Relaxed structures: MgZn5SeTe5

In MgZn5SeTe5, one Mg atom in 4 was replaced by Sb or Au. All runs used one cell of 48 atoms, in which the atoms and the lattice relaxed.

MgZn5SeTe5 (P3m1), relaxed in HSE06:
{"group": "P3m1", "cell": {"a": 4.328, "c": 21.175}, "sites": [["Mg", "1b", "1/3", "2/3", 0.9071], ["Se", "1c", "2/3", "1/3", 0.8715], ["Te", "1a", 0, 0, 0.2081], ["Te", "1a", 0, 0, 0.7119], ["Te", "1b", "1/3", "2/3", 0.0398], ["Te", "1b", "1/3", "2/3", 0.544], ["Te", "1c", "2/3", "1/3", 0.376], ["Zn", "1a", 0, 0, 0.0825], ["Zn", "1a", 0, 0, 0.5861], ["Zn", "1b", "1/3", "2/3", 0.4182], ["Zn", "1c", "2/3", "1/3", 0.2502], ["Zn", "1c", "2/3", "1/3", 0.7544]]}

Sb substituting for Mg in MgZn5SeTe5 (P3m1), 1 in 4, spin-polarized, relaxed in r2SCAN:
{"group": "P3m1", "cell": {"a": 8.65, "c": 21.252}, "sites": [["Mg", "3d", 0.5008, 0.0015, 0.0948], ["Sb", "1a", 0, 0, 0.0777], ["Se", "1c", "2/3", "1/3", 0.1308], ["Se", "3d", 0.1786, 0.3571, 0.1351], ["Te", "1a", 0, 0, 0.457], ["Te", "1a", 0, 0, 0.9413], ["Te", "1b", "1/3", "2/3", 0.2945], ["Te", "1b", "1/3", "2/3", 0.7916], ["Te", "1c", "2/3", "1/3", 0.6217], ["Te", "3d", 0.0001, 0.5001, 0.9603], ["Te", "3d", 0.1668, 0.3336, 0.6238], ["Te", "3d", 0.3336, 0.1668, 0.2902], ["Te", "3d", 0.3367, 0.1684, 0.7885], ["Te", "3d", 0.5005, 0.0009, 0.4574], ["Zn", "1a", 0, 0, 0.5819], ["Zn", "1b", "1/3", "2/3", 0.4178], ["Zn", "1b", "1/3", "2/3", 0.9165], ["Zn", "1c", "2/3", "1/3", 0.2477], ["Zn", "1c", "2/3", "1/3", 0.745], ["Zn", "3d", 0.0007, 0.5004, 0.5817], ["Zn", "3d", 0.1672, 0.3343, 0.7486], ["Zn", "3d", 0.1686, 0.3371, 0.2504], ["Zn", "3d", 0.3335, 0.1667, 0.415], ["Zn", "3d", 0.3465, 0.1733, 0.9129]]}

Sb substituting for Mg in MgZn5SeTe5 (P3m1), 1 in 4, spin-polarized, relaxed in PBEsol:
{"group": "P3m1", "cell": {"a": 8.584, "c": 21.111}, "sites": [["Mg", "3d", 0.501, 0.002, 0.0942], ["Sb", "1a", 0, 0, 0.0784], ["Se", "1c", "2/3", "1/3", 0.1315], ["Se", "3d", 0.1769, 0.3537, 0.1354], ["Te", "1a", 0, 0, 0.4572], ["Te", "1a", 0, 0, 0.9407], ["Te", "1b", "1/3", "2/3", 0.2945], ["Te", "1b", "1/3", "2/3", 0.7913], ["Te", "1c", "2/3", "1/3", 0.6215], ["Te", "3d", 0.0003, 0.5001, 0.9596], ["Te", "3d", 0.1668, 0.3335, 0.6239], ["Te", "3d", 0.3337, 0.1669, 0.2908], ["Te", "3d", 0.3368, 0.1684, 0.7882], ["Te", "3d", 0.5004, 0.0008, 0.4576], ["Zn", "1a", 0, 0, 0.582], ["Zn", "1b", "1/3", "2/3", 0.4178], ["Zn", "1b", "1/3", "2/3", 0.9159], ["Zn", "1c", "2/3", "1/3", 0.2482], ["Zn", "1c", "2/3", "1/3", 0.7446], ["Zn", "3d", 0.0009, 0.5005, 0.5818], ["Zn", "3d", 0.1671, 0.3342, 0.7485], ["Zn", "3d", 0.1683, 0.3366, 0.251], ["Zn", "3d", 0.3335, 0.1667, 0.4155], ["Zn", "3d", 0.3459, 0.173, 0.9125]]}

Au substituting for Mg in MgZn5SeTe5 (P3m1), 1 in 4, spin-polarized, relaxed in r2SCAN:
{"group": "P3m1", "cell": {"a": 8.616, "c": 21.034}, "sites": [["Au", "1a", 0, 0, 0.0885], ["Mg", "3d", 0.0015, 0.5007, 0.0951], ["Se", "1c", "2/3", "1/3", 0.129], ["Se", "3d", 0.1676, 0.3353, 0.1288], ["Te", "1a", 0, 0, 0.4559], ["Te", "1a", 0, 0, 0.96], ["Te", "1b", "1/3", "2/3", 0.2885], ["Te", "1b", "1/3", "2/3", 0.7918], ["Te", "1c", "2/3", "1/3", 0.6242], ["Te", "3d", 0.0002, 0.5001, 0.9604], ["Te", "3d", 0.1666, 0.3332, 0.6239], ["Te", "3d", 0.3327, 0.1664, 0.288], ["Te", "3d", 0.3329, 0.1664, 0.792], ["Te", "3d", 0.5001, 0.0002, 0.4561], ["Zn", "1a", 0, 0, 0.5815], ["Zn", "1b", "1/3", "2/3", 0.4135], ["Zn", "1b", "1/3", "2/3", 0.918], ["Zn", "1c", "2/3", "1/3", 0.2455], ["Zn", "1c", "2/3", "1/3", 0.7503], ["Zn", "3d", 0.1666, 0.3331, 0.244], ["Zn", "3d", 0.1667, 0.3335, 0.7498], ["Zn", "3d", 0.3332, 0.1666, 0.4131], ["Zn", "3d", 0.3335, 0.1668, 0.9185], ["Zn", "3d", 0.5, 0.0001, 0.5816]]}

Au substituting for Mg in MgZn5SeTe5 (P3m1), 1 in 4, spin-polarized, relaxed in PBEsol:
{"group": "P3m1", "cell": {"a": 8.554, "c": 20.88}, "sites": [["Au", "1a", 0, 0, 0.0884], ["Mg", "3d", 0.0022, 0.5011, 0.0951], ["Se", "1c", "2/3", "1/3", 0.1294], ["Se", "3d", 0.1658, 0.3316, 0.1289], ["Te", "1a", 0, 0, 0.4561], ["Te", "1a", 0, 0, 0.96], ["Te", "1b", "1/3", "2/3", 0.2885], ["Te", "1b", "1/3", "2/3", 0.7916], ["Te", "1c", "2/3", "1/3", 0.6241], ["Te", "3d", 0.0001, 0.5, 0.9599], ["Te", "3d", 0.1666, 0.3332, 0.6238], ["Te", "3d", 0.3327, 0.1663, 0.2883], ["Te", "3d", 0.3329, 0.1665, 0.7917], ["Te", "3d", 0.5001, 0.0001, 0.4561], ["Zn", "1a", 0, 0, 0.5816], ["Zn", "1b", "1/3", "2/3", 0.4136], ["Zn", "1b", "1/3", "2/3", 0.9177], ["Zn", "1c", "2/3", "1/3", 0.246], ["Zn", "1c", "2/3", "1/3", 0.7501], ["Zn", "3d", 0.1665, 0.3331, 0.2443], ["Zn", "3d", 0.1667, 0.3335, 0.7497], ["Zn", "3d", 0.3329, 0.1664, 0.9181], ["Zn", "3d", 0.3332, 0.1666, 0.4133], ["Zn", "3d", 0.5, 0.0001, 0.5816]]}

Au substituting for Mg in MgZn5SeTe5 (P3m1), 1 in 4, spin-polarized, relaxed in HSE06:
{"group": "P3m1", "cell": {"a": 8.658, "c": 21.118}, "sites": [["Au", "1a", 0, 0, 0.0902], ["Mg", "3d", 0.0016, 0.5008, 0.0948], ["Se", "1c", "2/3", "1/3", 0.1283], ["Se", "3d", 0.1679, 0.3359, 0.1278], ["Te", "1a", 0, 0, 0.4558], ["Te", "1a", 0, 0, 0.961], ["Te", "1b", "1/3", "2/3", 0.2878], ["Te", "1b", "1/3", "2/3", 0.7921], ["Te", "1c", "2/3", "1/3", 0.6244], ["Te", "3d", 0.0003, 0.5001, 0.9607], ["Te", "3d", 0.1666, 0.3332, 0.624], ["Te", "3d", 0.3326, 0.1663, 0.7924], ["Te", "3d", 0.3329, 0.1664, 0.2876], ["Te", "3d", 0.5001, 0.0002, 0.4559], ["Zn", "1a", 0, 0, 0.5815], ["Zn", "1b", "1/3", "2/3", 0.4132], ["Zn", "1b", "1/3", "2/3", 0.9184], ["Zn", "1c", "2/3", "1/3", 0.2449], ["Zn", "1c", "2/3", "1/3", 0.7508], ["Zn", "3d", 0.1664, 0.3328, 0.2434], ["Zn", "3d", 0.1668, 0.3335, 0.7501], ["Zn", "3d", 0.3332, 0.1666, 0.4129], ["Zn", "3d", 0.3334, 0.1667, 0.9192], ["Zn", "3d", 0.5, 0, 0.5817]]}
